Relaxed structures: Bi3SbTe6

In Bi3SbTe6, every Te atom was replaced by S or Se. Each began in the structure of Bi3SbTe6, and the atoms and the lattice relaxed within its symmetry.

Bi3SbTe6 (R3m), relaxed in PBE+D3(BJ) (VASP):
{"group": "R3m", "cell": {"a": 4.359, "c": 60.303}, "sites": [["Bi", "3a", 0, 0, 0.2009], ["Bi", "3a", 0, 0, 0.6989], ["Bi", "3a", 0, 0, 0.8], ["Sb", "3a", 0, 0, 0.3], ["Te", "3a", 0, 0, 0.1043], ["Te", "3a", 0, 0, 0.3947], ["Te", "3a", 0, 0, 0.5005], ["Te", "3a", 0, 0, 0.6057], ["Te", "3a", 0, 0, 0.8966], ["Te", "3a", 0, 0, 0.9985]]}
